Crystal record: Sr2Mg3CdSb2Bi2 (Cm)

This crystal was modelled from SrMg2SbBi (P3m1; itself made from SrMg2Sb2 by substitution) by replacing 25% of the Mg by Cd in an ordered pattern.

How was it computed?
r2SCAN: meta-GGA DFT (our DFT code), gave the structure
G0W0@PBE: many-body GW (VASP), at the r2SCAN geometry
PBEsol: plane-wave DFT (our DFT code), relaxed for itself
PET-OMat-S: machine-learned potential, relaxed for itself

Computing times, on virtual CPUs of a shared Intel Xeon server
Method | k-points | One run
r2SCAN (our DFT code) | 7×7×7 | 2.4 min on 8 CPUs
r2SCAN (VASP) | 7×7×7 | not given
PBEsol (our DFT code) | 7×7×7 | 2 min on 6 CPUs
HSE06 (our DFT code) | 4×4×4 | 9.9 min on 8 CPUs
G0W0@PBE (VASP) | 2×2×2 | not given
PET-OMat-S | n/a | under 1 s on 1 CPU
One run is the wall time to compute the 10-atom cell from scratch, at fixed geometry with those k-points, plus any analysis of its bands, orbitals and charges, which differs between methods.

The G0W0@PBE gap is rough, as its basis and k-mesh aren't fully converged. Spin-orbit coupling is left out of the properties listed below, though the crystal holds Bi and Sb.

Where are the atoms?
The crystal is monoclinic, Cm (No. 8), with a = 17.886 Å, b = 4.773 Å, c = 8.262 Å, β = 117.5°. Its sites are Cd 2a (0.8162, 0, 0.150); Mg 2a (0.3135, 0, 0.646), 2a (0.1890, 0, 0.857), 2a (0.6881, 0, 0.353); Sr 2a (0.9996, 0, 0.002), 2a (0.4964, 0, 0.494); Sb 2a (0.3724, 0, 0.035), 2a (0.8717, 0, 0.542); Bi 2a (0.6256, 0, 0.958), 2a (0.1275, 0, 0.462).

What is known of its stability?
At 0 K, PET-OMat-S finds no imaginary vibration in a supercell of 40 atoms.

What does the calculation predict?
Property | r2SCAN | G0W0@PBE | PBEsol | PET-OMat-S
Band gap (eV) | 1.03 | 1.12 | 0.62 | n/a
Formation energy (eV/atom) | −0.781 | n/a | −0.629 | −0.596
Volume per atom (Å³) | 31.28 | n/a | 30.42 | 31.89
Bulk modulus (GPa) | n/a | n/a | n/a | 35
Harmonic-mean hole mass (m_e) | 0.19 | n/a | 0.15 | n/a

In r2SCAN the gap is indirect; the valence edge is mainly Bi p and Sb p.